TiGa2Pb (I4/mmm)

TiGa2Pb was built from TaGa2Pb (I4/mmm; itself made from TaGa3 by substitution) by replacing Ta by Ti.

The geometry is from LDA (GPAW, 550 eV cutoff) under symmetry constraints. Values from the machine-learned potential SevenNet-l3i5 follow a separate relaxation.

Computing times, on virtual CPUs of a shared server
Method | k-points | One run
LDA (GPAW) | 10×10×10 | 1.8 min on 2 CPUs
SevenNet-l3i5 | n/a | under 1 s on 1 CPU
One run is the wall time to compute the 4-atom cell from scratch, at fixed geometry with those k-points, plus any analysis of its bands, orbitals and charges, which differs between methods.

A machine-learned potential finds that this structure, once disturbed, distorts and gains at least 35 meV per atom. The density of states is a broadened average over interpolated bands, and can be 20% or more from the value at the Fermi level itself. In a related crystal, the mean Fermi velocity still moved on a denser k-mesh. The Fermi velocity is from interpolated bands, which at times puts it 10 to 20% too low.

Formation energy (eV/atom): LDA gives −0.075, SevenNet-l3i5 gives −0.077
Volume per atom (Å³): LDA gives 17.71, SevenNet-l3i5 gives 18.57
Bulk modulus (GPa): SevenNet-l3i5 gives 62
Density of states at E_F (states/eV per atom): LDA gives 0.51
Mean Fermi velocity (10⁵ m/s): LDA gives 3.3

It has no band gap in LDA, and the states at the Fermi level are mainly Ti d.

At 0 K, SevenNet-l3i5 finds no imaginary vibration in a supercell of 32 atoms.

The crystal is tetragonal, I4/mmm (No. 139), with a = 3.964 Å, c = 9.018 Å. Its sites are Ga 4d (0, 1/2, 1/4); Ti 2a (0, 0, 0); Pb 2b (0, 0, 1/2).